Relaxed structures: DyY

A uniaxial stress strained DyY along [0001]. Positive strain is tensile. The atoms and the rest of the lattice relaxed, so that the only stress is the imposed one.

DyY (P-6m2), +0.8% uniaxial strain along [0001], spin-polarized, relaxed in LDA (VASP):
{"group": "P-6m2", "cell": {"a": 3.473, "c": 5.545}, "sites": [["Dy", "1e", "2/3", "1/3", 0], ["Y", "1b", 0, 0, 0.5]]}

DyY (P-6m2), +1.6% uniaxial strain along [0001], spin-polarized, relaxed in LDA (VASP):
{"group": "P-6m2", "cell": {"a": 3.466, "c": 5.589}, "sites": [["Dy", "1e", "2/3", "1/3", 0], ["Y", "1b", 0, 0, 0.5]]}

DyY (P-6m2), +2.4% uniaxial strain along [0001], spin-polarized, relaxed in LDA (VASP):
{"group": "P-6m2", "cell": {"a": 3.461, "c": 5.633}, "sites": [["Dy", "1e", "2/3", "1/3", 0], ["Y", "1b", 0, 0, 0.5]]}

DyY (P-6m2), +2.4% uniaxial strain along [0001], other dimensions held, spin-polarized, relaxed in LDA (VASP):
{"group": "P-6m2", "cell": {"a": 3.479, "c": 5.633}, "sites": [["Dy", "1e", "2/3", "1/3", 0], ["Y", "1b", 0, 0, 0.5]]}
